Rb3Ni2ZnF9 (P4/mmm)

The starting structure is that of K3MgCu2F9 (P4/mmm), with Cu replaced by Ni, Mg replaced by Zn, and K replaced by Rb.

Method
VASP relaxed the atoms and the lattice in PBE+U, with PBE PAW potentials (F, Ni_pv, Zn, Rb_sv), a 520 eV cutoff, Gaussian smearing of 0.05 eV, U = 6.2 eV on Ni d and 6×6×2 k-points along the computed cell's own vectors. r2SCAN was run once at that geometry, with no U, from the same starting spins. The spins are collinear and spin–orbit coupling is left out, so no moment has an orbital part. An atom's moment is the part within a sphere round it, so the atoms' moments needn't add up to the cell's. In a test, such moments on V to Ni lay typically 0.2 to 0.4 μB from measured ordered moments. In a test, a search of spin orders like the one below ended with antiparallel spins for three in four known antiferromagnets, and with parallel ones for seven in eight ferromagnets.

Computing times, on virtual CPUs of a shared server
Method | k-points | Work | Runs | Total CPU time
PBE+U (VASP) | 6×6×2 | 1 cell of 15 atoms, relaxed | 5 | 89 min
r2SCAN (VASP) | 6×6×2 | 1 cell of 15 atoms, fixed geometry | 1 | 70 min
A total includes any relaxation, mostly from another method's geometry, and further runs for band edges, spin states, other properties or references, whose cells and meshes can differ.

The PBE+U formation energy is against the pure elements, each relaxed by the same method but with no U on Ni. It includes the fitted corrections of Wang et al. (2021) that the Materials Project uses: −0.462 eV for each F and −2.541 eV for each Ni. In a test on known compounds, such values lay typically 0.05 eV per atom from measured enthalpies, and over 0.18 in one case of ten. It doesn't show whether the crystal is stable against other compounds.

Results
Net spin moment of the 15-atom cell: PBE+U gives 0.00 μB, r2SCAN gives 0.00 μB
Formation energy: PBE+U gives −2.690 eV/atom
Volume: PBE+U gives 14.31 Å³ per atom

In PBE+U the state given has antiparallel spins that cancel, and a gap at the computed k-points. Its spins started with sizes of 3 μB on Ni. The crystal was first relaxed from a start with parallel spins, and one other pattern of signs was then tried at that geometry. That lay 7 meV per atom of Ni below the first state, so it was relaxed in its turn and is the one given. The first had parallel spins, with a net moment of 4.00 μB for this cell. So small a difference leaves the true order open. The relaxation kept the symmetry of the atoms and their starting spins. Any distortions of under 0.02 Å were then averaged out.

Structure
The crystal is tetragonal (P4/mmm). Its 15-atom cell in POSCAR format:
Rb3Ni2ZnF9
1.0
4.1503 0 0
0 4.1503 0
0 0 12.4602
F Ni Zn Rb
9 2 1 3
Direct
0.5 0 0
0.5 0 0.3345
0.5 0 0.6655
0.5 0.5 0.8305
0.5 0.5 0.1695
0.5 0.5 0.5
0 0.5 0
0 0.5 0.3345
0 0.5 0.6655
0.5 0.5 0.3347
0.5 0.5 0.6653
0.5 0.5 0
0 0 0.8315
0 0 0.1685
0 0 0.5

Spin moments in μB, in the same order of atoms:
PBE+U: 0.00 0.04 −0.04 −0.02 0.02 0.00 0.00 0.04 −0.04 1.85 −1.85 0.00 0.00 0.00 0.00
r2SCAN: 0.00 0.06 −0.06 −0.03 0.03 0.00 0.00 0.06 −0.06 1.78 −1.78 0.00 0.00 0.00 0.00